Computed properties of Nb2Ta3Mo4 (P-3m1)

Nb2Ta3Mo4 was derived from Nb2W3Mo4 (P-3m1) by replacing W by Ta.

Structure relaxed by r2SCAN in our DFT code. Relaxed separately: PBEsol (our DFT code) and the machine-learned potential MACE-MPA-0.

Computing times, on virtual CPUs of a shared AMD EPYC server
Method | k-points | One run
r2SCAN (our DFT code) | 9×9×4 | 53 s on 1 CPU
r2SCAN (VASP) | 9×9×4 | not given
PBEsol (our DFT code) | 9×9×4 | 28 s on 1 CPU
r2SCAN (our DFT code, second run) | 9×9×4 | 42 s on 1 CPU
TM (VASP) | 9×9×4 | not given
HSE06 (our DFT code) | 9×9×4 | 2.2 min on 8 CPUs
HISS (our DFT code) | 9×9×4 | 94 s on 8 CPUs
MACE-MPA-0 | n/a | under 1 s on 1 CPU
One run is the wall time to compute the 9-atom cell from scratch, at fixed geometry with those k-points, plus any analysis of its bands, orbitals and charges, which differs between methods.

The density of states is a broadened average over interpolated bands, and can be 20% or more from the value at the Fermi level itself.

Property | Method and value
Formation energy (eV/atom) | r2SCAN gives −0.151, PBEsol gives −0.147, MACE-MPA-0 gives −0.139
Volume per atom (Å³) | r2SCAN gives 16.79, PBEsol gives 16.43, MACE-MPA-0 gives 16.97
Bulk modulus (GPa) | MACE-MPA-0 gives 256
Density of states at E_F (states/eV per atom) | r2SCAN gives 0.74, PBEsol gives 0.70
Highest phonon at Γ (cm⁻¹) | PBEsol gives 242, MACE-MPA-0 gives 217

It has no band gap in r2SCAN, and the states at the Fermi level are mainly Mo d and Ta d. It has none in HSE06 or HISS either.

At 0 K, PBEsol finds no imaginary vibration at the zone centre.

The crystal is trigonal (P-3m1). Its primitive cell in POSCAR format:
Nb2Ta3Mo4
1.0
4.5611 0 0
-2.2805 3.95 0
0 0 8.3888
Nb Mo Ta
2 4 3
Direct
0.3333 0.6667 0.2174
0.6667 0.3333 0.7826
0 0 0.3378
0 0 0.6622
0.3333 0.6667 0.8889
0.6667 0.3333 0.1111
0 0 0
0.3333 0.6667 0.5645
0.6667 0.3333 0.4355